Relaxed structures: Zr3TiO8

In Zr3TiO8, every Ti atom was replaced by Si or Hf. Each began in the structure of Zr3TiO8, and the atoms and the lattice relaxed within its symmetry.

Zr3TiO8 (P-43m), relaxed in PBEsol (VASP):
{"group": "P-43m", "cell": {"a": 5.057}, "sites": [["O", "4e", 0.2123, 0.2123, 0.7877], ["O", "4e", 0.2925, 0.2925, 0.2925], ["Ti", "1a", 0, 0, 0], ["Zr", "3c", 0, 0.5, 0.5]]}

Zr3TiO8 (P-43m), relaxed in PBEsol+U (Quantum ESPRESSO):
{"group": "P-43m", "cell": {"a": 5.051}, "sites": [["O", "4e", 0.2129, 0.2129, 0.7871], ["O", "4e", 0.2918, 0.2918, 0.2918], ["Ti", "1a", 0, 0, 0], ["Zr", "3c", 0, 0.5, 0.5]]}

Zr3SiO8 (P-43m), relaxed in PBEsol (VASP):
{"group": "P-43m", "cell": {"a": 5.011}, "sites": [["O", "4e", 0.1939, 0.1939, 0.8061], ["O", "4e", 0.3038, 0.3038, 0.3038], ["Si", "1a", 0, 0, 0], ["Zr", "3c", 0, 0.5, 0.5]]}

Zr3SiO8 (P-43m), relaxed in PBEsol+U (Quantum ESPRESSO):
{"group": "P-43m", "cell": {"a": 5.004}, "sites": [["O", "4e", 0.1936, 0.1936, 0.8064], ["O", "4e", 0.304, 0.304, 0.304], ["Si", "1a", 0, 0, 0], ["Zr", "3c", 0, 0.5, 0.5]]}

Zr3HfO8 (P-43m), unstable to distortion according to a learned potential, relaxed in PBEsol+U (Quantum ESPRESSO):
{"group": "P-43m", "cell": {"a": 5.079}, "sites": [["Hf", "1a", 0, 0, 0], ["O", "4e", 0.228, 0.228, 0.772], ["O", "4e", 0.2773, 0.2773, 0.2773], ["Zr", "3c", 0, 0.5, 0.5]]}

Zr3HfO8 (P-43m), unstable to distortion according to a learned potential, relaxed in r2SCAN (VASP):
{"group": "P-43m", "cell": {"a": 5.108}, "sites": [["Hf", "1a", 0, 0, 0], ["O", "4e", 0.2268, 0.2268, 0.7732], ["O", "4e", 0.2784, 0.2784, 0.2784], ["Zr", "3c", 0, 0.5, 0.5]]}

Zr3SiO8 (P-43m), held on the lattice of Zr3TiO8, relaxed in PBEsol (VASP):
{"group": "P-43m", "cell": {"a": 5.057}, "sites": [["O", "4e", 0.193, 0.193, 0.807], ["O", "4e", 0.3049, 0.3049, 0.3049], ["Si", "1a", 0, 0, 0], ["Zr", "3c", 0, 0.5, 0.5]]}

Zr3SiO8 (P-43m), held on the lattice of Zr3TiO8, relaxed in PBEsol+U (Quantum ESPRESSO):
{"group": "P-43m", "cell": {"a": 5.051}, "sites": [["O", "4e", 0.1927, 0.1927, 0.8073], ["O", "4e", 0.3051, 0.3051, 0.3051], ["Si", "1a", 0, 0, 0], ["Zr", "3c", 0, 0.5, 0.5]]}

Zr3SiO8 (P-43m), held on the lattice of Zr3TiO8, relaxed in r2SCAN (VASP):
{"group": "P-43m", "cell": {"a": 5.081}, "sites": [["O", "4e", 0.191, 0.191, 0.809], ["O", "4e", 0.3059, 0.3059, 0.3059], ["Si", "1a", 0, 0, 0], ["Zr", "3c", 0, 0.5, 0.5]]}
